Computed properties of Mg5S2SeTe2 (R3m)

This crystal was modelled from Zn5S2SeTe2 (R3m; itself made from ZnS by substitution) by replacing Zn by Mg.

How was it computed?
r2SCAN: meta-GGA DFT (our DFT code), gave the structure
HSE06: hybrid DFT (our DFT code), relaxed for itself
PBEsol: plane-wave DFT (our DFT code), relaxed for itself

Computing times, on virtual CPUs of a shared AMD EPYC server
Method | k-points | One run
r2SCAN (our DFT code) | 9×9×9 | 2.3 min on 2 CPUs
PBEsol (our DFT code) | 9×9×9 | 2.6 min on 1 CPU
r2SCAN+D3(BJ)-ATM (our DFT code) | 9×9×9 | 2.1 min on 1 CPU
rMS-RPBEl (VASP) | 9×9×9 | not given
PBE0 (VASP) | 4×4×4 | not given
HSE06 (our DFT code) | 9×9×9 | 78 s on 16 CPUs
One run is the wall time to compute the 10-atom cell from scratch, at fixed geometry with those k-points, plus any analysis of its bands, orbitals and charges, which differs between methods. Semilocal runs correct the energies, forces and stresses of PBE0 (VASP) for a coarse k-mesh, and a single run's time leaves them out.

Spin-orbit coupling is left out of the properties listed below, though the crystal holds Te. The formation energy's elemental references include the S8 molecule.

What does the calculation predict?
Band gap (eV): r2SCAN gives 2.14, HSE06 gives 2.39, PBEsol gives 1.45
Formation energy (eV/atom): r2SCAN gives −1.333, HSE06 gives −1.279, PBEsol gives −1.099
Volume per atom (Å³): r2SCAN gives 27.54, HSE06 gives 27.54, PBEsol gives 27.27
Harmonic-mean electron mass (m_e): r2SCAN gives 0.257, HSE06 gives 0.241

In r2SCAN the gap is direct; the valence edge is mainly Te p. PBE0 typically makes a semiconductor's gap 0.5 eV too wide. The hybrid PBE0 in the program VASP disagrees on the band gap, giving 3.04 eV.

What is known of its stability?
At 0 K, r2SCAN finds no imaginary vibration at the zone centre.

Where are the atoms?
The crystal is trigonal, R3m (No. 160, hexagonal axes), with a = 4.272 Å, c = 52.279 Å. Its sites are S 3a (0, 0, 0.4843), 3a (0, 0, 0.2102); Mg 3a (0, 0, 0.7408), 3a (0, 0, 0.1390), 3a (0, 0, 0.5308), 3a (0, 0, 0.2571), 3a (0, 0, 0.9989); Se 3a (0, 0, 0.0896); Te 3a (0, 0, 0.6873), 3a (0, 0, 0.9455).